Relaxed structures: Ge

One point defect at a time was put into pure Ge: Ge vacancy; Ge interstitial; Cu interstitial. The perfect cell has 32 atoms. Its lattice was held, and the atoms relaxed.

A neutral Ge vacancy in Ge (Fd-3m), 32-atom cell, spin-polarized, relaxed in PBEsol:
{"group": "I-43m", "cell": {"a": 11.352}, "sites": [["Ge", "6b", 0, 0, 0.5], ["Ge", "8c", 0.1036, 0.1036, 0.1036], ["Ge", "24g", 0.0032, 0.2444, 0.2444], ["Ge", "24g", 0.1264, 0.373, 0.373]]}

A neutral Cu interstitial in Ge (Fd-3m), 32-atom cell, relaxed in PBEsol:
{"group": "I-43m", "cell": {"a": 11.352}, "sites": [["Cu", "2a", 0, 0, 0], ["Ge", "8c", 0.1281, 0.1281, 0.8719], ["Ge", "8c", 0.2472, 0.2472, 0.2472], ["Ge", "12d", 0, 0.25, 0.5], ["Ge", "12e", 0, 0, 0.2509], ["Ge", "24g", 0.1243, 0.375, 0.625]]}
